Relaxed structures: In2AlP3

Biaxial strain was applied to In2AlP3 in the (0001) plane. Positive strain is tensile. Indices refer to the conventional cell of the ordered crystal (P-3m1). On the cubic axes of the simpler crystal in which Al and In aren't told apart, (0001) is of the type {111}. The atoms and the rest of the lattice relaxed, so that the only stress is the imposed one.

In2AlP3 (P-3m1), relaxed in r2SCAN (our DFT code):
{"group": "P-3m1", "cell": {"a": 3.782, "c": 9.282}, "sites": [["Al", "1a", 0, 0, 0], ["In", "2d", "1/3", "2/3", 0.3262], ["P", "1b", 0, 0, 0.5], ["P", "2d", "1/3", "2/3", 0.8547]]}

In2AlP3 (P-3m1), relaxed in vdW-DF3-opt2 (Quantum ESPRESSO):
{"group": "P-3m1", "cell": {"a": 3.793, "c": 9.309}, "sites": [["Al", "1a", 0, 0, 0], ["In", "2d", "1/3", "2/3", 0.3256], ["P", "1b", 0, 0, 0.5], ["P", "2d", "1/3", "2/3", 0.8563]]}

In2AlP3 (P-3m1), relaxed in r2SCAN+rVV10 (VASP):
{"group": "P-3m1", "cell": {"a": 3.773, "c": 9.248}, "sites": [["Al", "1a", 0, 0, 0], ["In", "2d", "1/3", "2/3", 0.3262], ["P", "1b", 0, 0, 0.5], ["P", "2d", "1/3", "2/3", 0.8548]]}

In2AlP3 (P-3m1), -1% biaxial strain in the (0001) plane, relaxed in r2SCAN (our DFT code):
{"group": "P-3m1", "cell": {"a": 3.744, "c": 9.364}, "sites": [["Al", "1a", 0, 0, 0], ["In", "2d", "1/3", "2/3", 0.3258], ["P", "1b", 0, 0, 0.5], ["P", "2d", "1/3", "2/3", 0.8544]]}

In2AlP3 (P-3m1), -1% biaxial strain in the (0001) plane, relaxed in PBEsol (our DFT code):
{"group": "P-3m1", "cell": {"a": 3.726, "c": 9.312}, "sites": [["Al", "1a", 0, 0, 0], ["In", "2d", "1/3", "2/3", 0.3254], ["P", "1b", 0, 0, 0.5], ["P", "2d", "1/3", "2/3", 0.855]]}

In2AlP3 (P-3m1), -1% biaxial strain in the (0001) plane, relaxed in vdW-DF3-opt2 (Quantum ESPRESSO):
{"group": "P-3m1", "cell": {"a": 3.755, "c": 9.4}, "sites": [["Al", "1a", 0, 0, 0], ["In", "2d", "1/3", "2/3", 0.3254], ["P", "1b", 0, 0, 0.5], ["P", "2d", "1/3", "2/3", 0.8559]]}

In2AlP3 (P-3m1), -1% biaxial strain in the (0001) plane, relaxed in r2SCAN+rVV10 (VASP):
{"group": "P-3m1", "cell": {"a": 3.736, "c": 9.336}, "sites": [["Al", "1a", 0, 0, 0], ["In", "2d", "1/3", "2/3", 0.3258], ["P", "1b", 0, 0, 0.5], ["P", "2d", "1/3", "2/3", 0.8545]]}

In2AlP3 (P-3m1), -2% biaxial strain in the (0001) plane, relaxed in r2SCAN (our DFT code):
{"group": "P-3m1", "cell": {"a": 3.706, "c": 9.445}, "sites": [["Al", "1a", 0, 0, 0], ["In", "2d", "1/3", "2/3", 0.3257], ["P", "1b", 0, 0, 0.5], ["P", "2d", "1/3", "2/3", 0.8542]]}

In2AlP3 (P-3m1), -2% biaxial strain in the (0001) plane, relaxed in PBEsol (our DFT code):
{"group": "P-3m1", "cell": {"a": 3.688, "c": 9.408}, "sites": [["Al", "1a", 0, 0, 0], ["In", "2d", "1/3", "2/3", 0.3253], ["P", "1b", 0, 0, 0.5], ["P", "2d", "1/3", "2/3", 0.8547]]}

In2AlP3 (P-3m1), -2% biaxial strain in the (0001) plane, relaxed in vdW-DF3-opt2 (Quantum ESPRESSO):
{"group": "P-3m1", "cell": {"a": 3.717, "c": 9.495}, "sites": [["Al", "1a", 0, 0, 0], ["In", "2d", "1/3", "2/3", 0.3253], ["P", "1b", 0, 0, 0.5], ["P", "2d", "1/3", "2/3", 0.8557]]}

In2AlP3 (P-3m1), -2% biaxial strain in the (0001) plane, relaxed in r2SCAN+rVV10 (VASP):
{"group": "P-3m1", "cell": {"a": 3.698, "c": 9.42}, "sites": [["Al", "1a", 0, 0, 0], ["In", "2d", "1/3", "2/3", 0.3256], ["P", "1b", 0, 0, 0.5], ["P", "2d", "1/3", "2/3", 0.8544]]}

In2AlP3 (P-3m1), -3% biaxial strain in the (0001) plane, relaxed in r2SCAN (our DFT code):
{"group": "P-3m1", "cell": {"a": 3.669, "c": 9.533}, "sites": [["Al", "1a", 0, 0, 0], ["In", "2d", "1/3", "2/3", 0.3255], ["P", "1b", 0, 0, 0.5], ["P", "2d", "1/3", "2/3", 0.8542]]}

In2AlP3 (P-3m1), -3% biaxial strain in the (0001) plane, relaxed in PBEsol (our DFT code):
{"group": "P-3m1", "cell": {"a": 3.651, "c": 9.521}, "sites": [["Al", "1a", 0, 0, 0], ["In", "2d", "1/3", "2/3", 0.3251], ["P", "1b", 0, 0, 0.5], ["P", "2d", "1/3", "2/3", 0.8546]]}

In2AlP3 (P-3m1), -3% biaxial strain in the (0001) plane, relaxed in vdW-DF3-opt2 (Quantum ESPRESSO):
{"group": "P-3m1", "cell": {"a": 3.68, "c": 9.607}, "sites": [["Al", "1a", 0, 0, 0], ["In", "2d", "1/3", "2/3", 0.325], ["P", "1b", 0, 0, 0.5], ["P", "2d", "1/3", "2/3", 0.8557]]}

In2AlP3 (P-3m1), -3% biaxial strain in the (0001) plane, relaxed in r2SCAN+rVV10 (VASP):
{"group": "P-3m1", "cell": {"a": 3.66, "c": 9.507}, "sites": [["Al", "1a", 0, 0, 0], ["In", "2d", "1/3", "2/3", 0.3254], ["P", "1b", 0, 0, 0.5], ["P", "2d", "1/3", "2/3", 0.8543]]}

In2AlP3 (P-3m1), -3% biaxial strain in the (0001) plane, other dimensions held, relaxed in r2SCAN (our DFT code):
{"group": "P-3m1", "cell": {"a": 3.669, "c": 9.282}, "sites": [["Al", "1a", 0, 0, 0], ["In", "2d", "1/3", "2/3", 0.3254], ["P", "1b", 0, 0, 0.5], ["P", "2d", "1/3", "2/3", 0.8542]]}

In2AlP3 (P-3m1), -3% biaxial strain in the (0001) plane, other dimensions held, relaxed in PBEsol (our DFT code):
{"group": "P-3m1", "cell": {"a": 3.651, "c": 9.216}, "sites": [["Al", "1a", 0, 0, 0], ["In", "2d", "1/3", "2/3", 0.3251], ["P", "1b", 0, 0, 0.5], ["P", "2d", "1/3", "2/3", 0.8546]]}

In2AlP3 (P-3m1), -3% biaxial strain in the (0001) plane, other dimensions held, relaxed in vdW-DF3-opt2 (Quantum ESPRESSO):
{"group": "P-3m1", "cell": {"a": 3.68, "c": 9.31}, "sites": [["Al", "1a", 0, 0, 0], ["In", "2d", "1/3", "2/3", 0.3251], ["P", "1b", 0, 0, 0.5], ["P", "2d", "1/3", "2/3", 0.8554]]}

In2AlP3 (P-3m1), -3% biaxial strain in the (0001) plane, other dimensions held, relaxed in r2SCAN+rVV10 (VASP):
{"group": "P-3m1", "cell": {"a": 3.66, "c": 9.247}, "sites": [["Al", "1a", 0, 0, 0], ["In", "2d", "1/3", "2/3", 0.3254], ["P", "1b", 0, 0, 0.5], ["P", "2d", "1/3", "2/3", 0.8543]]}
